Relaxed structures: InAu2Sb

In InAu2Sb, every In atom was replaced by Cu, Ag or Tl. Each began in the structure of InAu2Sb, and the atoms and the lattice relaxed within its symmetry.

InAu2Sb (P4/mmm), relaxed in PBEsol (VASP):
{"group": "P4/mmm", "cell": {"a": 3.977, "c": 5.665}, "sites": [["Au", "1a", 0, 0, 0], ["Au", "1d", 0.5, 0.5, 0.5], ["In", "1b", 0, 0, 0.5], ["Sb", "1c", 0.5, 0.5, 0]]}

InAu2Sb (P4/mmm), relaxed in r2SCAN-L (VASP):
{"group": "P4/mmm", "cell": {"a": 4.047, "c": 5.77}, "sites": [["Au", "1a", 0, 0, 0], ["Au", "1d", 0.5, 0.5, 0.5], ["In", "1b", 0, 0, 0.5], ["Sb", "1c", 0.5, 0.5, 0]]}

InAu2Sb (P4/mmm), relaxed in optB88-vdW (SIESTA):
{"group": "P4/mmm", "cell": {"a": 4.072, "c": 5.797}, "sites": [["Au", "1a", 0, 0, 0], ["Au", "1d", 0.5, 0.5, 0.5], ["In", "1b", 0, 0, 0.5], ["Sb", "1c", 0.5, 0.5, 0]]}

CuAu2Sb (started in Pmmm), relaxed in r2SCAN (VASP):
{"group": "P4/mmm", "cell": {"a": 3.904, "c": 5.313}, "sites": [["Au", "1a", 0, 0, 0], ["Au", "1d", 0.5, 0.5, 0.5], ["Cu", "1b", 0, 0, 0.5], ["Sb", "1c", 0.5, 0.5, 0]]}

CuAu2Sb (Pmmm), relaxed in r2SCAN-L (VASP):
{"group": "Pmmm", "cell": {"a": 3.926, "b": 3.933, "c": 5.365}, "sites": [["Au", "1a", 0, 0, 0], ["Au", "1h", 0.5, 0.5, 0.5], ["Cu", "1c", 0, 0, 0.5], ["Sb", "1f", 0.5, 0.5, 0]]}

AgAu2Sb (Pmmm), unstable to distortion according to a learned potential, relaxed in r2SCAN (VASP):
{"group": "Pmmm", "cell": {"a": 3.781, "b": 4.159, "c": 5.513}, "sites": [["Ag", "1c", 0, 0, 0.5], ["Au", "1a", 0, 0, 0], ["Au", "1h", 0.5, 0.5, 0.5], ["Sb", "1f", 0.5, 0.5, 0]]}

AgAu2Sb (Pmmm), unstable to distortion according to a learned potential, relaxed in r2SCAN-L (VASP):
{"group": "Pmmm", "cell": {"a": 3.804, "b": 4.192, "c": 5.571}, "sites": [["Ag", "1c", 0, 0, 0.5], ["Au", "1a", 0, 0, 0], ["Au", "1h", 0.5, 0.5, 0.5], ["Sb", "1f", 0.5, 0.5, 0]]}

TlAu2Sb (P4/mmm), unstable to distortion according to a learned potential, relaxed in r2SCAN (VASP):
{"group": "P4/mmm", "cell": {"a": 4.067, "c": 5.793}, "sites": [["Au", "1a", 0, 0, 0], ["Au", "1d", 0.5, 0.5, 0.5], ["Sb", "1c", 0.5, 0.5, 0], ["Tl", "1b", 0, 0, 0.5]]}

TlAu2Sb (P4/mmm), unstable to distortion according to a learned potential, relaxed in r2SCAN-L (VASP):
{"group": "P4/mmm", "cell": {"a": 4.114, "c": 5.846}, "sites": [["Au", "1a", 0, 0, 0], ["Au", "1d", 0.5, 0.5, 0.5], ["Sb", "1c", 0.5, 0.5, 0], ["Tl", "1b", 0, 0, 0.5]]}

TlAu2Sb (P4/mmm), unstable to distortion according to a learned potential, relaxed in optB88-vdW (SIESTA):
{"group": "P4/mmm", "cell": {"a": 4.131, "c": 5.865}, "sites": [["Au", "1a", 0, 0, 0], ["Au", "1d", 0.5, 0.5, 0.5], ["Sb", "1c", 0.5, 0.5, 0], ["Tl", "1b", 0, 0, 0.5]]}

AgAu2Sb (P4/mmm), held on the lattice of InAu2Sb, relaxed in PBEsol (VASP):
{"group": "P4/mmm", "cell": {"a": 3.977, "c": 5.665}, "sites": [["Ag", "1b", 0, 0, 0.5], ["Au", "1a", 0, 0, 0], ["Au", "1d", 0.5, 0.5, 0.5], ["Sb", "1c", 0.5, 0.5, 0]]}

AgAu2Sb (P4/mmm), held on the lattice of InAu2Sb, relaxed in r2SCAN (VASP):
{"group": "P4/mmm", "cell": {"a": 4.01, "c": 5.722}, "sites": [["Ag", "1b", 0, 0, 0.5], ["Au", "1a", 0, 0, 0], ["Au", "1d", 0.5, 0.5, 0.5], ["Sb", "1c", 0.5, 0.5, 0]]}

AgAu2Sb (P4/mmm), held on the lattice of InAu2Sb, relaxed in r2SCAN-L (VASP):
{"group": "P4/mmm", "cell": {"a": 4.047, "c": 5.77}, "sites": [["Ag", "1b", 0, 0, 0.5], ["Au", "1a", 0, 0, 0], ["Au", "1d", 0.5, 0.5, 0.5], ["Sb", "1c", 0.5, 0.5, 0]]}

AgAu2Sb (P4/mmm), held on the lattice of InAu2Sb, relaxed in optB88-vdW (SIESTA):
{"group": "P4/mmm", "cell": {"a": 4.072, "c": 5.797}, "sites": [["Ag", "1b", 0, 0, 0.5], ["Au", "1a", 0, 0, 0], ["Au", "1d", 0.5, 0.5, 0.5], ["Sb", "1c", 0.5, 0.5, 0]]}
